Relaxed structures: Cd5S3Te2

In Cd5S3Te2, every Cd atom was replaced by Mg, Hg or Pb. Each began in the structure of Cd5S3Te2, and the atoms and the lattice relaxed within its symmetry.

Cd5S3Te2 (I-4m2), relaxed in rVV10 (VASP):
{"group": "I-4m2", "cell": {"a": 4.43, "c": 30.571}, "sites": [["Cd", "2a", 0, 0, 0], ["Cd", "4e", 0, 0, 0.2057], ["Cd", "4e", 0, 0, 0.3841], ["S", "2d", 0, 0.5, 0.75], ["S", "4f", 0, 0.5, 0.1611], ["Te", "4f", 0, 0.5, 0.558]]}

Cd5S3Te2 (I-4m2), relaxed in LDA (SIESTA):
{"group": "I-4m2", "cell": {"a": 4.308, "c": 29.761}, "sites": [["Cd", "2b", 0, 0, 0.5], ["Cd", "4e", 0, 0, 0.1159], ["Cd", "4e", 0, 0, 0.2944], ["S", "2c", 0, 0.5, 0.25], ["S", "4f", 0, 0.5, 0.6609], ["Te", "4f", 0, 0.5, 0.0579]]}

Mg5S3Te2 (I-4m2), relaxed in PBEsol (our DFT code):
{"group": "I-4m2", "cell": {"a": 4.278, "c": 28.803}, "sites": [["Mg", "2a", 0, 0, 0], ["Mg", "4e", 0, 0, 0.2072], ["Mg", "4e", 0, 0, 0.3803], ["S", "2d", 0, 0.5, 0.75], ["S", "4f", 0, 0.5, 0.1639], ["Te", "4f", 0, 0.5, 0.5599]]}

Mg5S3Te2 (I-4m2), relaxed in rVV10 (VASP):
{"group": "I-4m2", "cell": {"a": 4.297, "c": 29.274}, "sites": [["Mg", "2a", 0, 0, 0], ["Mg", "4e", 0, 0, 0.2071], ["Mg", "4e", 0, 0, 0.3804], ["S", "2d", 0, 0.5, 0.75], ["S", "4f", 0, 0.5, 0.1638], ["Te", "4f", 0, 0.5, 0.5599]]}

Mg5S3Te2 (I-4m2), relaxed in LDA (CP2K):
{"group": "I-4m2", "cell": {"a": 4.263, "c": 28.831}, "sites": [["Mg", "2a", 0, 0, 0], ["Mg", "4e", 0, 0, 0.2071], ["Mg", "4e", 0, 0, 0.3814], ["S", "2d", 0, 0.5, 0.75], ["S", "4f", 0, 0.5, 0.1633], ["Te", "4f", 0, 0.5, 0.5594]]}

Hg5S3Te2 (I-4m2), relaxed in rVV10 (VASP):
{"group": "I-4m2", "cell": {"a": 4.486, "c": 30.948}, "sites": [["Hg", "2a", 0, 0, 0], ["Hg", "4e", 0, 0, 0.2055], ["Hg", "4e", 0, 0, 0.3848], ["S", "2d", 0, 0.5, 0.75], ["S", "4f", 0, 0.5, 0.1606], ["Te", "4f", 0, 0.5, 0.5576]]}

Pb5S3Te2 (I-4m2), unstable to distortion according to a learned potential, relaxed in r2SCAN (our DFT code):
{"group": "I-4m2", "cell": {"a": 5.353, "c": 25.169}, "sites": [["Pb", "2a", 0, 0, 0], ["Pb", "4e", 0, 0, 0.2096], ["Pb", "4e", 0, 0, 0.3677], ["S", "2d", 0, 0.5, 0.75], ["S", "4f", 0, 0.5, 0.1695], ["Te", "4f", 0, 0.5, 0.5661]]}

Pb5S3Te2 (I-4m2), unstable to distortion according to a learned potential, relaxed in PBEsol (our DFT code):
{"group": "I-4m2", "cell": {"a": 5.349, "c": 23.666}, "sites": [["Pb", "2a", 0, 0, 0], ["Pb", "4e", 0, 0, 0.2089], ["Pb", "4e", 0, 0, 0.365], ["S", "2d", 0, 0.5, 0.75], ["S", "4f", 0, 0.5, 0.1685], ["Te", "4f", 0, 0.5, 0.5675]]}

Pb5S3Te2 (I-4m2), unstable to distortion according to a learned potential, relaxed in rVV10 (VASP):
{"group": "I-4m2", "cell": {"a": 5.46, "c": 24.117}, "sites": [["Pb", "2a", 0, 0, 0], ["Pb", "4e", 0, 0, 0.2075], ["Pb", "4e", 0, 0, 0.3668], ["S", "2d", 0, 0.5, 0.75], ["S", "4f", 0, 0.5, 0.1671], ["Te", "4f", 0, 0.5, 0.5662]]}

Hg5S3Te2 (I-4m2), held on the lattice of Cd5S3Te2, relaxed in r2SCAN (our DFT code):
{"group": "I-4m2", "cell": {"a": 4.383, "c": 30.188}, "sites": [["Hg", "2a", 0, 0, 0], ["Hg", "4e", 0, 0, 0.2054], ["Hg", "4e", 0, 0, 0.385], ["S", "2d", 0, 0.5, 0.75], ["S", "4f", 0, 0.5, 0.1606], ["Te", "4f", 0, 0.5, 0.5575]]}

Hg5S3Te2 (I-4m2), held on the lattice of Cd5S3Te2, relaxed in PBEsol (our DFT code):
{"group": "I-4m2", "cell": {"a": 4.333, "c": 30.009}, "sites": [["Hg", "2b", 0, 0, 0.5], ["Hg", "4e", 0, 0, 0.115], ["Hg", "4e", 0, 0, 0.2946], ["S", "2c", 0, 0.5, 0.25], ["S", "4f", 0, 0.5, 0.6604], ["Te", "4f", 0, 0.5, 0.0574]]}

Hg5S3Te2 (I-4m2), held on the lattice of Cd5S3Te2, relaxed in rVV10 (VASP):
{"group": "I-4m2", "cell": {"a": 4.43, "c": 30.571}, "sites": [["Hg", "2a", 0, 0, 0], ["Hg", "4e", 0, 0, 0.2055], ["Hg", "4e", 0, 0, 0.3847], ["S", "2d", 0, 0.5, 0.75], ["S", "4f", 0, 0.5, 0.1607], ["Te", "4f", 0, 0.5, 0.5576]]}

Hg5S3Te2 (I-4m2), held on the lattice of Cd5S3Te2, relaxed in LDA (CP2K):
{"group": "I-4m2", "cell": {"a": 4.314, "c": 29.855}, "sites": [["Hg", "2a", 0, 0, 0], ["Hg", "4e", 0, 0, 0.2055], ["Hg", "4e", 0, 0, 0.3845], ["S", "2d", 0, 0.5, 0.75], ["S", "4f", 0, 0.5, 0.1606], ["Te", "4f", 0, 0.5, 0.5576]]}
